Relaxed structures: Ti4Nb4Si5Ge3

A uniaxial stress strained Ti4Nb4Si5Ge3 along [100]. Positive strain is tensile. Indices refer to the conventional cell of the ordered crystal (Pm). The atoms and the rest of the lattice relaxed, so that the only stress is the imposed one.

Ti4Nb4Si5Ge3 (Pm), -1.5% uniaxial strain along [100], relaxed in PBEsol (VASP):
{"group": "Pm", "cell": {"a": 8.672, "b": 3.568, "c": 8.879, "beta": 116.95}, "sites": [["Ge", "1b", 0.1441, 0.5, 0.8895], ["Ge", "1b", 0.4029, 0.5, 0.6605], ["Ge", "1b", 0.6536, 0.5, 0.3967], ["Nb", "1a", 0.0254, 0, 0.0307], ["Nb", "1a", 0.5117, 0, 0.5161], ["Nb", "1b", 0.5206, 0.5, 0.0211], ["Nb", "1b", 0.7682, 0.5, 0.7692], ["Si", "1a", 0.1413, 0, 0.3904], ["Si", "1a", 0.3984, 0, 0.15], ["Si", "1a", 0.6812, 0, 0.933], ["Si", "1a", 0.8944, 0, 0.6415], ["Si", "1b", 0.9155, 0.5, 0.1711], ["Ti", "1a", 0.2718, 0, 0.7685], ["Ti", "1a", 0.7775, 0, 0.2719], ["Ti", "1b", 0.0233, 0.5, 0.5239], ["Ti", "1b", 0.276, 0.5, 0.2717]]}

Ti4Nb4Si5Ge3 (Pm), -0.75% uniaxial strain along [100], relaxed in PBEsol (VASP):
{"group": "Pm", "cell": {"a": 8.738, "b": 3.559, "c": 8.857, "beta": 117.14}, "sites": [["Ge", "1b", 0.1458, 0.5, 0.8914], ["Ge", "1b", 0.4022, 0.5, 0.6596], ["Ge", "1b", 0.6534, 0.5, 0.3963], ["Nb", "1a", 0.0241, 0, 0.0298], ["Nb", "1a", 0.5121, 0, 0.5161], ["Nb", "1b", 0.5215, 0.5, 0.0215], ["Nb", "1b", 0.7676, 0.5, 0.7682], ["Si", "1a", 0.1419, 0, 0.3917], ["Si", "1a", 0.3975, 0, 0.1489], ["Si", "1a", 0.6807, 0, 0.9318], ["Si", "1a", 0.8961, 0, 0.6435], ["Si", "1b", 0.9162, 0.5, 0.1718], ["Ti", "1a", 0.2714, 0, 0.7682], ["Ti", "1a", 0.7775, 0, 0.2719], ["Ti", "1b", 0.0225, 0.5, 0.524], ["Ti", "1b", 0.2754, 0.5, 0.2714]]}

Ti4Nb4Si5Ge3 (Pm), +0.75% uniaxial strain along [100], relaxed in PBEsol (VASP):
{"group": "Pm", "cell": {"a": 8.823, "b": 3.539, "c": 8.87, "beta": 117.44}, "sites": [["Ge", "1b", 0.3971, 0.5, 0.6547], ["Ge", "1b", 0.6582, 0.5, 0.4014], ["Ge", "1b", 0.8963, 0.5, 0.1504], ["Nb", "1a", 0.0272, 0, 0.0208], ["Nb", "1a", 0.5138, 0, 0.5103], ["Nb", "1b", 0.0202, 0.5, 0.5214], ["Nb", "1b", 0.7642, 0.5, 0.7643], ["Si", "1a", 0.1501, 0, 0.3998], ["Si", "1a", 0.3932, 0, 0.1421], ["Si", "1a", 0.6511, 0, 0.9027], ["Si", "1a", 0.9313, 0, 0.6818], ["Si", "1b", 0.1743, 0.5, 0.9188], ["Ti", "1a", 0.2703, 0, 0.7762], ["Ti", "1a", 0.7659, 0, 0.2688], ["Ti", "1b", 0.2695, 0.5, 0.2728], ["Ti", "1b", 0.5233, 0.5, 0.0199]]}

Ti4Nb4Si5Ge3 (Pm), +1.5% uniaxial strain along [100], relaxed in PBEsol (VASP):
{"group": "Pm", "cell": {"a": 8.811, "b": 3.528, "c": 8.936, "beta": 117.59}, "sites": [["Ge", "1b", 0.3978, 0.5, 0.6556], ["Ge", "1b", 0.6579, 0.5, 0.4013], ["Ge", "1b", 0.8992, 0.5, 0.1532], ["Nb", "1a", 0.0258, 0, 0.0189], ["Nb", "1a", 0.5122, 0, 0.5086], ["Nb", "1b", 0.0193, 0.5, 0.5208], ["Nb", "1b", 0.7617, 0.5, 0.7624], ["Si", "1a", 0.152, 0, 0.4023], ["Si", "1a", 0.3937, 0, 0.1419], ["Si", "1a", 0.6554, 0, 0.9066], ["Si", "1a", 0.9309, 0, 0.6822], ["Si", "1b", 0.1756, 0.5, 0.9202], ["Ti", "1a", 0.2691, 0, 0.7752], ["Ti", "1a", 0.7644, 0, 0.2673], ["Ti", "1b", 0.2681, 0.5, 0.2711], ["Ti", "1b", 0.5228, 0.5, 0.0184]]}

Ti4Nb4Si5Ge3 (Pm), +1.5% uniaxial strain along [100], other dimensions held, relaxed in PBEsol (VASP):
{"group": "Pm", "cell": {"a": 8.867, "b": 3.55, "c": 8.936, "beta": 117.65}, "sites": [["Ge", "1b", 0.398, 0.5, 0.6554], ["Ge", "1b", 0.6587, 0.5, 0.4021], ["Ge", "1b", 0.8983, 0.5, 0.152], ["Nb", "1a", 0.026, 0, 0.019], ["Nb", "1a", 0.5126, 0, 0.5087], ["Nb", "1b", 0.0194, 0.5, 0.5204], ["Nb", "1b", 0.7623, 0.5, 0.763], ["Si", "1a", 0.1523, 0, 0.4025], ["Si", "1a", 0.3935, 0, 0.1422], ["Si", "1a", 0.6545, 0, 0.9055], ["Si", "1a", 0.9308, 0, 0.6817], ["Si", "1b", 0.176, 0.5, 0.9208], ["Ti", "1a", 0.2687, 0, 0.775], ["Ti", "1a", 0.7645, 0, 0.2677], ["Ti", "1b", 0.2678, 0.5, 0.2716], ["Ti", "1b", 0.5226, 0.5, 0.0184]]}
